Relaxed structures from a DFT study of P on Cu's site in Cu2O (Pn-3m)

They can include metastable forms and reference structures, such as a clean host or a free molecule. Learned potentials proposed many of the starting structures, and made any amorphous part.

A periodic cell (35 Cu, 18 O and 1 P atoms, charge -1, net moment 1 μB), relaxed in HSE06:
54
Lattice="0 -4.2466 -8.4931 -8.4931 0 4.2466 -4.2466 8.4931 0" pbc="T T T"
O -2.993 1.03 -7.416
Cu -6.207 4.092 -6.633
Cu -4.184 -2.173 -6.364
Cu -1.984 -0.06 -6.351
Cu -6.332 -0.037 -6.356
Cu -4.113 1.954 -6.285
O -5.279 3.065 -5.371
O -5.272 -1.129 -5.295
O -9.631 3.034 -5.301
O -1.013 -1.119 -5.192
Cu -11.347 2.681 -4.367
Cu -8.561 4.102 -4.277
Cu -4.317 4.197 -4.271
Cu -2.131 -2.2 -4.197
Cu -6.318 -2.141 -4.152
Cu -4.224 -0.067 -4.208
Cu -8.434 0.097 -4.225
Cu -2.112 2.026 -4.154
Cu -6.331 2.071 -4.235
O -7.502 5.179 -3.232
O -7.328 -3.175 -3.056
O -3.155 0.934 -3.092
O -7.348 1.055 -3.078
Cu -2.206 -0.456 -2.134
Cu -4.182 2.087 -2.079
Cu -6.376 4.205 -2.123
Cu -8.529 6.279 -2.114
Cu -8.404 -2.146 -2.022
Cu -6.299 -0.048 -2.029
Cu -8.445 2.093 -2.026
Cu -10.575 4.241 -2.006
Cu -4.598 6.335 -1.969
O -5.22 3.233 -1.053
O -9.552 3.115 -0.969
O -5.269 -1.144 -0.949
O -0.806 0.773 -0.9
Cu -6.55 6.417 -0.265
P -4.85 7.854 -0.285
Cu -4.183 -0.008 0.034
Cu -6.268 2.14 0.004
Cu -2.077 2.341 -0.011
Cu -4.113 4.263 0.027
Cu -8.44 -0.013 0.09
Cu -8.465 4.197 0.065
Cu -10.709 6.352 0.08
O -3.075 1.101 1.023
O -7.337 1.097 1.075
O -7.366 5.303 1.055
O -11.916 5.366 1.093
Cu -6.299 -0.041 2.096
Cu -8.387 2.298 2.097
Cu -10.723 4.394 2.102
Cu -8.507 6.298 2.119
O -9.521 3.451 3.1

A periodic cell (35 Cu, 18 O and 1 P atoms, charge -2), relaxed in HSE06:
54
Lattice="0 -4.2466 -8.4931 -8.4931 0 4.2466 -4.2466 8.4931 0" pbc="T T T"
O -3.027 1.099 -7.338
Cu -6.077 3.81 -6.959
Cu -4.177 -2.129 -6.3
Cu -6.343 -0.057 -6.346
Cu -2.01 -0.019 -6.306
Cu -4.185 2.02 -6.234
O -9.602 2.988 -5.322
O -5.366 3.074 -5.261
O -5.293 -1.111 -5.245
O -1.008 -1.085 -5.172
Cu -11.375 2.619 -4.48
Cu -8.575 4.077 -4.287
Cu -4.334 4.189 -4.251
Cu -2.145 -2.182 -4.201
Cu -4.238 -0.047 -4.173
Cu -8.458 0.058 -4.191
Cu -2.142 2.042 -4.155
Cu -6.383 2.051 -4.152
Cu -6.349 -2.138 -4.134
O -7.536 5.179 -3.258
O -7.379 -3.164 -3.061
O -3.17 0.96 -3.069
O -7.385 1.002 -3.021
Cu -2.199 -0.457 -2.172
Cu -6.382 4.249 -2.126
Cu -8.528 6.298 -2.122
Cu -4.533 6.352 -2.063
Cu -8.426 -2.118 -2.02
Cu -6.278 -0.046 -1.978
Cu -8.476 2.083 -2.013
Cu -4.173 2.125 -2.046
Cu -10.616 4.252 -2.026
O -0.794 0.767 -1.008
O -9.595 3.122 -0.993
O -5.205 3.299 -1.044
O -5.199 -1.101 -0.916
P -4.877 7.817 -0.39
Cu -6.574 6.378 -0.316
Cu -6.231 2.184 0.006
Cu -2.059 2.293 0.029
Cu -8.487 4.165 0.049
Cu -8.406 0.006 0.099
Cu -4.13 0.045 0.103
Cu -4.11 4.324 0.064
Cu -10.649 6.365 0.058
O -7.365 5.244 1.026
O -11.843 5.338 1.031
O -7.283 1.117 1.065
O -3.057 1.149 1.134
Cu -6.26 -0.043 2.09
Cu -8.373 2.289 2.102
Cu -10.698 4.368 2.092
Cu -8.465 6.274 2.096
O -9.533 3.419 3.124

A periodic cell (35 Cu, 18 O and 1 P atoms), relaxed in HSE06:
54
Lattice="0 -4.2466 -8.4931 -8.4931 0 4.2466 -4.2466 8.4931 0" pbc="T T T"
O -3.275 1.097 -7.381
Cu -5.769 4.274 -7.047
Cu -2.173 0.037 -6.351
Cu -4.346 2.202 -6.362
Cu -4.272 -2.1 -6.285
O -1.075 -1.036 -5.319
O -5.307 -0.934 -5.309
O -9.541 3.173 -5.258
O -5.466 3.258 -5.331
Cu -6.456 2.154 -4.264
Cu -4.294 4.199 -4.289
Cu -2.112 -2.102 -4.242
Cu -6.289 -2.034 -4.221
Cu -8.549 -0.025 -4.205
Cu -4.242 0.076 -4.2
Cu -2.138 2.097 -4.195
Cu -10.841 2.317 -4.196
P -12.634 4.167 -4.225
Cu -8.482 4.257 -4.227
O -7.353 -3.117 -3.176
O -7.454 1.042 -3.182
O -7.411 5.326 -3.181
O -3.161 1.055 -3.079
Cu -4.199 6.217 -2.227
Cu -8.432 -2.056 -2.097
Cu -4.225 -2.102 -2.117
Cu -2.1 -0.089 -2.096
Cu -6.372 0.008 -2.108
Cu -8.513 2.095 -2.116
Cu -6.379 4.237 -2.112
Cu -10.565 4.282 -2.1
Cu -4.265 2.103 -2.045
O -5.289 -1.042 -1.052
O -5.222 7.292 -1.137
O -9.582 3.136 -1.045
O -5.358 3.167 -1.017
Cu -6.398 6.306 -0.093
Cu -8.502 -0.005 0.019
Cu -8.528 4.218 0.001
Cu -4.282 4.224 0.047
Cu -10.58 6.334 -0.024
Cu -4.277 -0.013 0.101
Cu -6.425 2.122 0.061
Cu -2.261 2.098 0.141
O -11.601 5.176 0.982
O -7.489 5.33 1.029
O -7.479 1.05 1.123
O -3.251 0.983 1.248
Cu -6.355 -0.005 2.147
Cu -10.612 4.143 2.142
Cu -6.416 4.309 2.115
Cu -8.52 6.367 2.145
Cu -8.539 1.983 2.314
O -9.628 3.104 3.301

A periodic cell (35 Cu, 18 O and 1 P atoms, charge +2), relaxed in DD-RSH-CAM:
54
Lattice="0 -4.2466 -8.4931 -8.4931 0 4.2466 -4.2466 8.4931 0" pbc="T T T"
O -3.168 1.099 -7.441
Cu -4.176 -2.126 -6.49
Cu -2.149 -0.002 -6.366
Cu -4.283 2.028 -6.275
Cu -6.456 4.172 -6.251
O -5.321 -1.086 -5.468
O -9.582 3.169 -5.399
O -1.142 -1.062 -5.244
O -5.37 3.093 -5.208
Cu -6.716 -2.26 -4.993
P -8.486 -3.521 -4.414
Cu -8.545 -0.037 -4.375
Cu -4.303 -0.061 -4.312
Cu -10.58 2.098 -4.291
Cu -2.129 2.086 -4.27
Cu -8.587 4.248 -4.282
Cu -2.215 -2.105 -4.18
Cu -6.446 2.01 -4.2
Cu -4.348 4.227 -4.169
O -7.53 0.922 -3.198
O -3.207 0.988 -3.242
O -7.529 5.279 -3.183
O -12.315 4.642 -2.98
Cu -6.417 -0.098 -2.166
Cu -2.016 0.067 -2.16
Cu -4.215 2.12 -2.2
Cu -4.294 -2.13 -2.13
Cu -8.507 2.059 -2.12
Cu -10.761 3.995 -2.087
Cu -6.372 4.29 -2.144
Cu -4.133 6.602 -2.02
Cu -8.698 -2.389 -1.883
O -5.214 3.259 -1.155
O -5.312 -1.064 -1.065
O -9.497 3.168 -1.022
O -0.688 -0.536 -0.805
Cu -4.174 -0.003 -0.058
Cu -2.041 2.12 -0.096
Cu -6.282 2.151 -0.144
Cu -8.418 4.336 -0.082
Cu -4.193 4.302 -0.051
Cu -8.485 0.001 -0.047
Cu -10.666 6.377 -0.036
Cu -6.155 6.653 0.089
O -7.353 1.084 0.909
O -7.325 5.444 0.914
O -3.038 1.039 0.988
O -11.802 5.411 1.039
Cu -8.53 2.319 1.708
Cu -6.301 -0.008 1.954
Cu -10.7 4.318 2.035
Cu -6.317 4.311 1.972
Cu -8.459 6.39 2.03
O -9.605 3.193 3.006

A periodic cell (35 Cu, 18 O and 1 P atoms, charge +1, net moment 1 μB), relaxed in DD-RSH-CAM:
54
Lattice="0 -4.2466 -8.4931 -8.4931 0 4.2466 -4.2466 8.4931 0" pbc="T T T"
O -3.177 1.097 -7.446
Cu -4.235 -2.095 -6.445
Cu -2.154 0.005 -6.38
Cu -4.293 2.043 -6.287
Cu -6.479 4.2 -6.272
O -5.348 -1.07 -5.399
O -9.549 3.135 -5.439
O -1.147 -1.042 -5.251
O -5.416 3.077 -5.225
Cu -6.667 -2.335 -4.895
Cu -8.579 -0.013 -4.375
P -8.51 -3.47 -4.345
Cu -4.282 -0.056 -4.27
Cu -10.57 2.093 -4.309
Cu -2.109 2.076 -4.261
Cu -8.569 4.215 -4.31
Cu -2.215 -2.115 -4.205
Cu -6.477 2.011 -4.2
Cu -4.401 4.218 -4.189
O -7.542 0.918 -3.189
O -3.159 0.966 -3.193
O -7.524 5.258 -3.206
O -12.375 4.581 -2.868
Cu -6.414 -0.09 -2.156
Cu -4.191 2.095 -2.182
Cu -6.372 4.253 -2.174
Cu -1.926 0.045 -2.128
Cu -8.524 2.07 -2.129
Cu -10.775 3.984 -2.094
Cu -8.529 6.343 -2.148
Cu -4.077 6.618 -2.046
Cu -8.674 -2.36 -1.882
O -5.212 3.239 -1.162
O -5.287 -1.068 -1.088
O -9.498 3.182 -1.032
O -4.83 7.886 -0.82
Cu -8.492 0.021 -0.06
Cu -2.012 2.1 -0.093
Cu -6.3 2.156 -0.14
Cu -8.383 4.332 -0.1
Cu -4.181 4.279 -0.057
Cu -10.672 6.406 -0.061
Cu -4.21 0.018 -0.046
Cu -6.086 6.655 0.054
O -7.387 1.111 0.901
O -7.277 5.454 0.879
O -3.128 1.087 1.018
O -11.838 5.425 0.975
Cu -8.543 2.299 1.803
Cu -6.299 -0.015 1.927
Cu -6.319 4.308 1.988
Cu -10.749 4.373 2
Cu -8.423 6.386 1.982
O -9.659 3.283 2.971

A periodic cell (35 Cu, 18 O and 1 P atoms, net moment 2 μB), relaxed in DD-RSH-CAM:
54
Lattice="0 -4.2466 -8.4931 -8.4931 0 4.2466 -4.2466 8.4931 0" pbc="T T T"
O -3.244 1.156 -7.397
Cu -5.788 4.248 -6.944
Cu -2.153 0.045 -6.393
Cu -4.271 -2.121 -6.332
Cu -4.341 2.138 -6.268
O -1.081 -1.063 -5.373
O -5.286 -0.968 -5.339
O -9.566 3.174 -5.241
O -5.433 3.205 -5.249
Cu -2.114 -2.132 -4.288
Cu -6.232 -2.03 -4.195
Cu -8.559 -0.048 -4.214
Cu -4.237 0.059 -4.235
Cu -6.47 2.142 -4.199
Cu -2.141 2.104 -4.191
Cu -10.945 2.464 -4.222
Cu -4.286 4.201 -4.241
Cu -8.469 4.252 -4.228
O -7.507 1.031 -3.162
O -7.41 5.33 -3.184
O -7.27 -3.113 -3.147
O -3.215 1.086 -3.108
Cu -4.248 6.239 -2.264
Cu -2.189 -0.108 -2.171
Cu -8.414 -2.085 -2.122
Cu -4.228 -2.102 -2.118
Cu -6.399 0.011 -2.096
Cu -8.527 2.097 -2.084
Cu -6.374 4.253 -2.108
Cu -4.288 2.13 -2.045
Cu -10.521 4.312 -2.028
O -5.299 7.304 -1.209
O -5.3 -1.042 -1.059
O -9.547 3.149 -0.992
O -5.349 3.201 -0.994
Cu -6.404 6.33 -0.08
Cu -8.514 -0.031 -0.025
Cu -8.485 4.231 0.041
Cu -10.586 6.353 -0.006
Cu -4.293 0 0.069
Cu -6.419 2.132 0.054
Cu -2.235 2.108 0.095
Cu -4.276 4.276 0.055
O -11.596 5.198 1.014
O -7.485 1.033 1.079
O -7.471 5.358 1.074
O -3.251 1.003 1.174
Cu -6.332 -0.019 2.095
Cu -10.587 4.143 2.139
Cu -6.389 4.306 2.114
Cu -8.529 6.37 2.173
Cu -8.499 1.753 2.457
O -9.571 3.068 3.24
P -12.663 8.471 4.18

A periodic cell (35 Cu, 18 O and 1 P atoms, charge -1, net moment 1 μB), relaxed in DD-RSH-CAM:
54
Lattice="0 -4.2466 -8.4931 -8.4931 0 4.2466 -4.2466 8.4931 0" pbc="T T T"
O -3.022 1.001 -7.38
Cu -6.17 4.087 -6.655
Cu -4.16 -2.18 -6.352
Cu -6.338 -0.069 -6.359
Cu -2.018 -0.071 -6.307
Cu -4.142 1.965 -6.301
O -5.292 3.082 -5.371
O -5.258 -1.136 -5.3
O -9.585 3.105 -5.337
O -1.012 -1.131 -5.183
Cu -11.272 2.676 -4.328
Cu -8.529 4.144 -4.284
Cu -4.305 4.194 -4.264
Cu -2.119 -2.195 -4.183
Cu -6.32 -2.149 -4.175
Cu -4.216 -0.071 -4.219
Cu -8.463 0.1 -4.232
Cu -2.12 2.033 -4.172
Cu -6.347 2.065 -4.243
O -7.473 5.196 -3.209
O -7.331 -3.148 -3.053
O -3.177 0.957 -3.116
O -7.376 1.054 -3.093
Cu -2.197 -0.421 -2.117
Cu -6.317 -0.048 -2.054
Cu -8.473 2.091 -2.057
Cu -4.191 2.094 -2.09
Cu -6.362 4.211 -2.096
Cu -8.509 6.289 -2.108
Cu -8.412 -2.138 -2.023
Cu -10.582 4.238 -2.042
Cu -4.49 6.346 -1.918
O -5.271 -1.136 -0.984
O -9.571 3.115 -1.003
O -5.216 3.218 -1.042
O -0.802 0.752 -0.939
Cu -6.558 6.409 -0.205
P -4.848 7.864 -0.243
Cu -4.2 -0.001 0.014
Cu -6.282 2.153 0.01
Cu -2.069 2.297 -0.019
Cu -8.453 -0.017 0.1
Cu -8.491 4.168 0.065
Cu -4.134 4.245 0.055
Cu -10.679 6.342 0.059
O -3.07 1.065 1.045
O -7.36 1.111 1.061
O -7.409 5.251 1.083
O -11.883 5.36 1.076
Cu -6.319 0.004 2.097
Cu -8.421 2.29 2.096
Cu -10.705 4.393 2.087
Cu -8.506 6.296 2.128
O -9.54 3.443 3.105

A periodic cell (35 Cu, 18 O and 1 P atoms, charge -2), relaxed in DD-RSH-CAM:
54
Lattice="0 -4.2466 -8.4931 -8.4931 0 4.2466 -4.2466 8.4931 0" pbc="T T T"
O -3.071 1.056 -7.319
Cu -6.088 3.896 -6.887
Cu -6.358 -0.061 -6.35
Cu -4.199 -2.125 -6.308
Cu -2.044 -0.044 -6.287
Cu -4.212 2.012 -6.242
O -9.559 3.082 -5.362
O -5.315 -1.113 -5.252
O -1.013 -1.104 -5.185
O -5.354 3.06 -5.234
Cu -11.264 2.605 -4.409
Cu -8.52 4.129 -4.304
Cu -2.13 -2.201 -4.21
Cu -4.259 -0.057 -4.179
Cu -8.503 0.083 -4.195
Cu -2.148 2.018 -4.155
Cu -4.311 4.176 -4.248
Cu -6.358 -2.146 -4.147
Cu -6.387 2.045 -4.141
O -7.5 5.197 -3.225
O -3.179 0.936 -3.083
O -7.357 -3.162 -3.046
O -7.418 1.006 -3.035
Cu -2.164 -0.432 -2.139
Cu -4.173 2.106 -2.062
Cu -6.355 4.244 -2.12
Cu -8.51 6.305 -2.111
Cu -4.412 6.37 -2.053
Cu -8.436 -2.138 -2.025
Cu -6.303 -0.04 -2
Cu -8.514 2.076 -2.037
Cu -10.617 4.227 -2.033
O -5.197 3.276 -1.051
O -0.759 0.755 -0.967
O -9.613 3.101 -0.996
O -5.199 -1.079 -0.948
P -4.831 7.81 -0.373
Cu -6.548 6.389 -0.227
Cu -6.245 2.179 -0.012
Cu -2.067 2.274 0.015
Cu -8.521 4.156 0.038
Cu -10.619 6.369 0.032
Cu -8.429 -0.003 0.088
Cu -4.139 0.059 0.069
Cu -4.146 4.307 0.07
O -7.321 1.128 1.032
O -7.41 5.211 1.034
O -11.801 5.332 0.999
O -3.09 1.155 1.116
Cu -6.291 0 2.073
Cu -8.403 2.281 2.102
Cu -10.686 4.377 2.089
Cu -8.465 6.291 2.092
O -9.553 3.42 3.131

A periodic cell (35 Cu, 18 O and 1 P atoms), relaxed in DD-RSH-CAM:
54
Lattice="0 -4.2466 -8.4931 -8.4931 0 4.2466 -4.2466 8.4931 0" pbc="T T T"
O -3.255 1.077 -7.403
Cu -5.84 4.264 -6.959
Cu -6.399 0.039 -6.363
Cu -2.168 0.024 -6.356
Cu -4.303 2.175 -6.367
Cu -4.287 -2.113 -6.307
O -5.307 -0.973 -5.293
O -1.081 -1.03 -5.301
O -9.525 3.173 -5.282
O -5.394 3.205 -5.296
Cu -4.271 4.199 -4.259
Cu -6.313 -2.064 -4.218
Cu -2.12 -2.111 -4.247
Cu -8.544 -0.01 -4.206
Cu -4.241 0.057 -4.207
Cu -6.424 2.133 -4.239
Cu -2.136 2.112 -4.205
Cu -10.723 2.212 -4.215
P -12.65 4.135 -4.171
Cu -8.468 4.25 -4.247
O -7.401 -3.135 -3.178
O -7.456 1.045 -3.168
O -7.417 5.319 -3.186
O -3.169 1.065 -3.103
Cu -4.218 6.263 -2.199
Cu -8.464 -2.059 -2.093
Cu -4.231 -2.113 -2.127
Cu -2.118 -0.056 -2.087
Cu -6.379 -0.001 -2.108
Cu -8.515 2.106 -2.111
Cu -4.271 2.11 -2.065
Cu -6.383 4.238 -2.115
Cu -10.582 4.283 -2.103
O -5.301 -1.062 -1.064
O -5.245 7.341 -1.103
O -9.579 3.157 -1.047
O -5.359 3.169 -1.026
Cu -6.401 6.315 -0.074
Cu -8.515 0.01 0.03
Cu -8.519 4.219 0.012
Cu -4.282 4.225 0.029
Cu -10.592 6.339 -0.02
Cu -4.293 -0.009 0.063
Cu -6.421 2.121 0.056
Cu -2.224 2.093 0.097
O -11.623 5.22 1.007
O -7.466 5.312 1.045
O -7.486 1.064 1.124
O -3.274 1.016 1.176
Cu -10.615 4.187 2.15
Cu -8.489 6.375 2.134
Cu -6.395 0.006 2.188
Cu -8.541 2.057 2.246
O -9.611 3.132 3.277

A periodic cell (36 Cu and 18 O atoms), relaxed in DD-RSH-CAM:
54
Lattice="0 -4.2466 -8.4931 -8.4931 0 4.2466 -4.2466 8.4931 0" pbc="T T T"
O -3.178 1.074 -7.423
Cu -4.24 -2.125 -6.389
Cu -2.124 -0.002 -6.369
Cu -4.253 2.121 -6.362
Cu -6.366 4.242 -6.371
O -5.323 -1.075 -5.337
O -1.074 -1.074 -5.307
O -9.574 3.189 -5.336
O -5.328 3.168 -5.301
Cu -6.373 -2.126 -4.257
Cu -2.141 -2.137 -4.251
Cu -8.512 -0.01 -4.272
Cu -4.259 -0.014 -4.273
Cu -10.623 2.133 -4.255
Cu -2.123 2.115 -4.256
Cu -8.511 4.24 -4.261
Cu -4.261 4.248 -4.258
Cu -8.479 -4.225 -4.247
Cu -6.396 2.105 -4.248
O -7.419 -3.175 -3.171
O -7.457 1.041 -3.19
O -3.194 1.046 -3.209
O -7.452 5.297 -3.189
Cu -8.496 -2.124 -2.118
Cu -4.252 -2.12 -2.126
Cu -6.375 0.001 -2.129
Cu -2.121 0.008 -2.138
Cu -8.504 2.114 -2.129
Cu -4.238 2.127 -2.149
Cu -10.607 4.249 -2.116
Cu -6.368 4.25 -2.139
Cu -4.246 6.393 -2.139
O -5.295 -1.041 -1.065
O -9.548 3.183 -1.06
O -5.28 3.207 -1.088
O -5.294 7.459 -1.07
Cu -8.49 0.003 -0.021
Cu -4.225 0.017 -0.005
Cu -6.345 2.144 -0.031
Cu -2.111 2.126 -0.03
Cu -8.486 4.251 -0.002
Cu -4.229 4.265 -0.009
Cu -10.616 6.39 -0.015
Cu -6.358 6.396 -0.008
O -7.418 1.083 1.021
O -11.691 5.328 1.034
O -7.425 5.327 1.049
O -3.154 1.073 1.054
Cu -6.369 0.015 2.089
Cu -8.488 2.129 2.085
Cu -6.378 4.249 2.106
Cu -10.63 4.257 2.085
Cu -8.5 6.378 2.106
O -9.563 3.187 3.134

A periodic cell (35 Cu, 18 O and 1 P atoms, charge -1, net moment 1 μB), relaxed in HSE06:
54
Lattice="0 -4.2466 -8.4931 -8.4931 0 4.2466 -4.2466 8.4931 0" pbc="T T T"
O -3.213 1.089 -7.387
Cu -5.79 4.137 -7.024
Cu -4.296 -2.131 -6.284
Cu -2.15 0.022 -6.336
Cu -4.276 2.132 -6.29
O -9.361 3.021 -5.382
O -5.386 -1.017 -5.292
O -5.375 3.25 -5.31
O -1.092 -1.008 -5.236
Cu -6.399 2.142 -4.261
Cu -8.479 4.173 -4.286
Cu -2.182 -2.089 -4.214
Cu -6.404 -2.048 -4.154
Cu -8.544 0.024 -4.246
Cu -4.323 0.037 -4.213
Cu -10.489 2.05 -4.21
Cu -2.201 2.095 -4.208
Cu -4.309 4.282 -4.23
O -7.416 1.044 -3.172
O -7.544 5.321 -3.213
O -7.406 -3.072 -3.056
O -3.236 1.036 -3.108
Cu -2.089 -0.239 -2.249
Cu -4.68 6.39 -2.168
Cu -4.298 -2.088 -2.089
Cu -8.528 2.105 -2.146
Cu -4.292 2.136 -2.073
Cu -10.632 4.3 -2.065
Cu -6.426 4.307 -2.136
Cu -8.464 -2.041 -2.024
Cu -6.361 0.018 -2.048
O -9.62 3.125 -1.053
O -5.368 3.242 -1.053
O -5.295 -1.028 -0.948
P -0.653 -0.265 -0.551
Cu -6.395 6.522 -0.328
Cu -8.506 4.207 -0.065
Cu -6.388 2.147 0.04
Cu -4.29 4.304 0.015
Cu -8.482 0.02 0.087
Cu -4.213 0.042 0.113
Cu -2.223 2.245 0.08
Cu -10.673 6.403 0.082
O -7.32 5.284 0.832
O -7.391 1.071 1.148
O -11.816 5.376 1.122
O -3.164 1.107 1.186
Cu -6.371 4.265 2.039
Cu -8.338 6.272 1.989
Cu -6.175 -0.02 2.098
Cu -10.723 4.287 2.13
Cu -8.625 1.956 2.25
O -9.64 3.221 3.177
O -11.971 7.644 3.44
